Tetragonal TaNi2Zn3 from first principles

TaNi2Zn3 was modelled from NbNi2Zn3 (P4/mmm) by replacing Nb by Ta.

We optimised the atoms and lattice with plane-wave r2SCAN in our DFT code, keeping the symmetry. We then ran the hybrid HSE06 (our DFT code) and the hybrid HISS (our DFT code) on the result. For comparison we relaxed it with PBEsol (our DFT code).

Computing times, on virtual CPUs of a shared AMD EPYC server
Method | k-points | One run
r2SCAN (our DFT code) | 13×13×4 | 37 s on 1 CPU
r2SCAN (GPAW) | 13×13×4 | not given
PBEsol (our DFT code) | 13×13×4 | 25 s on 1 CPU
r2SCAN-L (VASP) | 13×13×4 | not given
r2SCAN+rVV10 (our DFT code) | 13×13×4 | 26 s on 1 CPU
HSE06 (our DFT code) | 11×11×3 | 35 s on 4 CPUs
HISS (our DFT code) | 11×11×3 | 42 s on 4 CPUs
One run is the wall time to compute the 6-atom cell from scratch, at fixed geometry with those k-points, plus any analysis of its bands, orbitals and charges, which differs between methods.

The properties listed below are for a state with no moment on Ni. HSE06 tends to make a metal's bands too wide and its moments too large, so a GGA is often nearer to measurement. HISS tends to make a metal's bands too wide and its moments too large, so a GGA is often nearer to measurement. HISS is a doubly range-separated hybrid on PBE, with exact exchange only at middle range. The density of states is a broadened average over interpolated bands, and can be 20% or more from the value at the Fermi level itself.

Formation energy (eV/atom): r2SCAN gives −0.152, PBEsol gives −0.160
Volume per atom (Å³): r2SCAN gives 12.95, PBEsol gives 12.81
Bulk modulus (GPa): PBEsol gives 167
Density of states at E_F (states/eV per atom): r2SCAN gives 0.48, HSE06 gives 0.35, PBEsol gives 0.49, HISS gives 0.34
Highest phonon at Γ (cm⁻¹): PBEsol gives 251

It has no band gap in r2SCAN, and the states at the Fermi level are mainly Ni d and Ta d. It has none in HSE06 or HISS either. The machine-learned potential SevenNet-0 has no result, as it relaxes the parent to another structure.

At 0 K, PBEsol finds no imaginary vibration at the zone centre.

The crystal is tetragonal, P4/mmm (No. 123), with a = 2.845 Å, c = 9.601 Å. Its sites are Ni 2g (0, 0, 0.352); Zn 1d (1/2, 1/2, 1/2), 2h (1/2, 1/2, 0.202); Ta 1a (0, 0, 0).